Relaxed structures: Pt2AgCu3

In Pt2AgCu3, every Pt atom was replaced by Co, Ni or Rh. Each began in the structure of Pt2AgCu3, and the atoms and the lattice relaxed within its symmetry.

Pt2AgCu3 (P4/mmm), relaxed in r2SCAN (our DFT code):
{"group": "P4/mmm", "cell": {"a": 2.783, "c": 10.639}, "sites": [["Ag", "1b", 0, 0, 0.5], ["Cu", "1c", 0.5, 0.5, 0], ["Cu", "2h", 0.5, 0.5, 0.3263], ["Pt", "2g", 0, 0, 0.1647]]}

Pt2AgCu3 (P4/mmm), relaxed in PBEsol (our DFT code):
{"group": "P4/mmm", "cell": {"a": 2.764, "c": 10.59}, "sites": [["Ag", "1b", 0, 0, 0.5], ["Cu", "1c", 0.5, 0.5, 0], ["Cu", "2h", 0.5, 0.5, 0.3273], ["Pt", "2g", 0, 0, 0.1649]]}

Pt2AgCu3 (P4/mmm), relaxed in vdW-DF3-opt1 (Quantum ESPRESSO):
{"group": "P4/mmm", "cell": {"a": 2.779, "c": 10.567}, "sites": [["Ag", "1b", 0, 0, 0.5], ["Cu", "1c", 0.5, 0.5, 0], ["Cu", "2h", 0.5, 0.5, 0.3273], ["Pt", "2g", 0, 0, 0.1649]]}

Pt2AgCu3 (P4/mmm), relaxed in r2SCAN+rVV10 (our DFT code):
{"group": "P4/mmm", "cell": {"a": 2.773, "c": 10.564}, "sites": [["Ag", "1b", 0, 0, 0.5], ["Cu", "1c", 0.5, 0.5, 0], ["Cu", "2h", 0.5, 0.5, 0.3269], ["Pt", "2g", 0, 0, 0.1649]]}

Pt2AgCu3 (P4/mmm), relaxed in HSE06 (our DFT code):
{"group": "P4/mmm", "cell": {"a": 2.795, "c": 10.733}, "sites": [["Ag", "1b", 0, 0, 0.5], ["Cu", "1c", 0.5, 0.5, 0], ["Cu", "2h", 0.5, 0.5, 0.3245], ["Pt", "2g", 0, 0, 0.1635]]}

Co2AgCu3 (P4/mmm), spin-polarized, relaxed in PBEsol (our DFT code):
{"group": "P4/mmm", "cell": {"a": 2.567, "c": 10.908}, "sites": [["Ag", "1b", 0, 0, 0.5], ["Co", "2g", 0, 0, 0.1567], ["Cu", "1c", 0.5, 0.5, 0], ["Cu", "2h", 0.5, 0.5, 0.3128]]}

Co2AgCu3 (P4/mmm), spin-polarized, relaxed in r2SCAN+rVV10 (our DFT code):
{"group": "P4/mmm", "cell": {"a": 2.554, "c": 11.21}, "sites": [["Ag", "1b", 0, 0, 0.5], ["Co", "2g", 0, 0, 0.1587], ["Cu", "1c", 0.5, 0.5, 0], ["Cu", "2h", 0.5, 0.5, 0.3157]]}

Ni2AgCu3 (P4/mmm), relaxed in PBEsol (our DFT code):
{"group": "P4/mmm", "cell": {"a": 2.644, "c": 10.2}, "sites": [["Ag", "1b", 0, 0, 0.5], ["Cu", "1c", 0.5, 0.5, 0], ["Cu", "2h", 0.5, 0.5, 0.3087], ["Ni", "2g", 0, 0, 0.1543]]}

Ni2AgCu3 (P4/mmm), relaxed in vdW-DF3-opt1 (Quantum ESPRESSO):
{"group": "P4/mmm", "cell": {"a": 2.658, "c": 10.142}, "sites": [["Ag", "1b", 0, 0, 0.5], ["Cu", "1c", 0.5, 0.5, 0], ["Cu", "2h", 0.5, 0.5, 0.3078], ["Ni", "2g", 0, 0, 0.1538]]}

Ni2AgCu3 (P4/mmm), relaxed in r2SCAN+rVV10 (our DFT code):
{"group": "P4/mmm", "cell": {"a": 2.679, "c": 9.937}, "sites": [["Ag", "1b", 0, 0, 0.5], ["Cu", "1c", 0.5, 0.5, 0], ["Cu", "2h", 0.5, 0.5, 0.3065], ["Ni", "2g", 0, 0, 0.153]]}

Rh2AgCu3 (P4/mmm), spin-polarized, relaxed in r2SCAN (our DFT code):
{"group": "P4/mmm", "cell": {"a": 2.72, "c": 10.798}, "sites": [["Ag", "1b", 0, 0, 0.5], ["Cu", "1c", 0.5, 0.5, 0], ["Cu", "2h", 0.5, 0.5, 0.3223], ["Rh", "2g", 0, 0, 0.1613]]}

Rh2AgCu3 (P4/mmm), spin-polarized, relaxed in PBEsol (our DFT code):
{"group": "P4/mmm", "cell": {"a": 2.699, "c": 10.749}, "sites": [["Ag", "1b", 0, 0, 0.5], ["Cu", "1c", 0.5, 0.5, 0], ["Cu", "2h", 0.5, 0.5, 0.3232], ["Rh", "2g", 0, 0, 0.1618]]}

Rh2AgCu3 (P4/mmm), spin-polarized, relaxed in r2SCAN+rVV10 (our DFT code):
{"group": "P4/mmm", "cell": {"a": 2.712, "c": 10.722}, "sites": [["Ag", "1b", 0, 0, 0.5], ["Cu", "1c", 0.5, 0.5, 0], ["Cu", "2h", 0.5, 0.5, 0.3229], ["Rh", "2g", 0, 0, 0.1615]]}

Rh2AgCu3 (P4/mmm), spin-polarized, relaxed in HSE06 (our DFT code) (doubtful):
{"group": "P4/mmm", "cell": {"a": 2.704, "c": 11.225}, "sites": [["Ag", "1b", 0, 0, 0.5], ["Cu", "1c", 0.5, 0.5, 0], ["Cu", "2h", 0.5, 0.5, 0.3235], ["Rh", "2g", 0, 0, 0.1625]]}

Co2AgCu3 (P4/mmm), held on the lattice of Pt2AgCu3, spin-polarized, relaxed in r2SCAN (our DFT code):
{"group": "P4/mmm", "cell": {"a": 2.783, "c": 10.641}, "sites": [["Ag", "1b", 0, 0, 0.5], ["Co", "2g", 0, 0, 0.1571], ["Cu", "1c", 0.5, 0.5, 0], ["Cu", "2h", 0.5, 0.5, 0.3101]]}

Co2AgCu3 (P4/mmm), held on the lattice of Pt2AgCu3, spin-polarized, relaxed in PBEsol (our DFT code):
{"group": "P4/mmm", "cell": {"a": 2.764, "c": 10.59}, "sites": [["Ag", "1b", 0, 0, 0.5], ["Co", "2g", 0, 0, 0.1518], ["Cu", "1c", 0.5, 0.5, 0], ["Cu", "2h", 0.5, 0.5, 0.3055]]}

Co2AgCu3 (P4/mmm), held on the lattice of Pt2AgCu3, spin-polarized, relaxed in r2SCAN+rVV10 (our DFT code):
{"group": "P4/mmm", "cell": {"a": 2.773, "c": 10.564}, "sites": [["Ag", "1b", 0, 0, 0.5], ["Co", "2g", 0, 0, 0.1574], ["Cu", "1c", 0.5, 0.5, 0], ["Cu", "2h", 0.5, 0.5, 0.3108]]}
